Relaxed structures: Sc3C2Ge

Biaxial strain was applied to Sc3C2Ge in the (11-20) plane. Positive strain is tensile. Indices refer to the conventional cell of the ordered crystal (P63/mmc). The atoms and the rest of the lattice relaxed, so that the only stress is the imposed one.

Sc3C2Ge (P63/mmc), unstable to distortion according to a learned potential, relaxed in PBEsol:
{"group": "P6_3/mmc", "cell": {"a": 3.255, "c": 19.748}, "sites": [["C", "4f", "1/3", "2/3", 0.5716], ["Ge", "2b", 0, 0, 0.25], ["Sc", "2a", 0, 0, 0], ["Sc", "4f", "1/3", "2/3", 0.131]]}

Sc3C2Ge (P63/mmc), unstable to distortion according to a learned potential, relaxed in r2SCAN:
{"group": "P6_3/mmc", "cell": {"a": 3.292, "c": 19.882}, "sites": [["C", "4f", "1/3", "2/3", 0.5719], ["Ge", "2b", 0, 0, 0.25], ["Sc", "2a", 0, 0, 0], ["Sc", "4f", "1/3", "2/3", 0.1306]]}

Sc3C2Ge (P63/mmc), -0.75% biaxial strain in the (11-20) plane, relaxed in PBEsol:
{"group": "Cmcm", "cell": {"a": 3.282, "b": 5.596, "c": 19.6}, "sites": [["C", "8f", 0, 0.3325, 0.0718], ["Ge", "4c", 0, 0.0032, 0.25], ["Sc", "4a", 0, 0, 0], ["Sc", "8f", 0, 0.3315, 0.6314]]}

Sc3C2Ge (P63/mmc), -0.75% biaxial strain in the (11-20) plane, relaxed in r2SCAN:
{"group": "Cmcm", "cell": {"a": 3.318, "b": 5.659, "c": 19.733}, "sites": [["C", "8f", 0, 0.3324, 0.0721], ["Ge", "4c", 0, 0.0023, 0.25], ["Sc", "4a", 0, 0, 0], ["Sc", "8f", 0, 0.3316, 0.631]]}

Sc3C2Ge (P63/mmc), -1.5% biaxial strain in the (11-20) plane, relaxed in PBEsol:
{"group": "Cmcm", "cell": {"a": 3.306, "b": 5.554, "c": 19.452}, "sites": [["C", "8f", 0, 0.3322, 0.072], ["Ge", "4c", 0, 0.0067, 0.25], ["Sc", "4a", 0, 0, 0], ["Sc", "8f", 0, 0.3297, 0.6319]]}

Sc3C2Ge (P63/mmc), -1.5% biaxial strain in the (11-20) plane, relaxed in r2SCAN:
{"group": "Cmcm", "cell": {"a": 3.341, "b": 5.616, "c": 19.584}, "sites": [["C", "8f", 0, 0.3319, 0.0724], ["Ge", "4c", 0, 0.0051, 0.25], ["Sc", "4a", 0, 0, 0], ["Sc", "8f", 0, 0.3301, 0.6315]]}

Sc3C2Ge (P63/mmc), -2.25% biaxial strain in the (11-20) plane, relaxed in PBEsol:
{"group": "Cmcm", "cell": {"a": 3.328, "b": 5.511, "c": 19.304}, "sites": [["C", "8f", 0, 0.3322, 0.0723], ["Ge", "4c", 0, 0.0108, 0.25], ["Sc", "4a", 0, 0, 0], ["Sc", "8f", 0, 0.3281, 0.6324]]}

Sc3C2Ge (P63/mmc), -2.25% biaxial strain in the (11-20) plane, relaxed in r2SCAN:
{"group": "Cmcm", "cell": {"a": 3.363, "b": 5.573, "c": 19.435}, "sites": [["C", "8f", 0, 0.3317, 0.0726], ["Ge", "4c", 0, 0.0085, 0.25], ["Sc", "4a", 0, 0, 0], ["Sc", "8f", 0, 0.3287, 0.632]]}

Sc3C2Ge (P63/mmc), -2.25% biaxial strain in the (11-20) plane, other dimensions held, relaxed in PBEsol:
{"group": "Cmcm", "cell": {"a": 3.255, "b": 5.511, "c": 19.304}, "sites": [["C", "8f", 0, 0.3327, 0.0722], ["Ge", "4c", 0, 0.006, 0.25], ["Sc", "4a", 0, 0, 0], ["Sc", "8f", 0, 0.3302, 0.633]]}
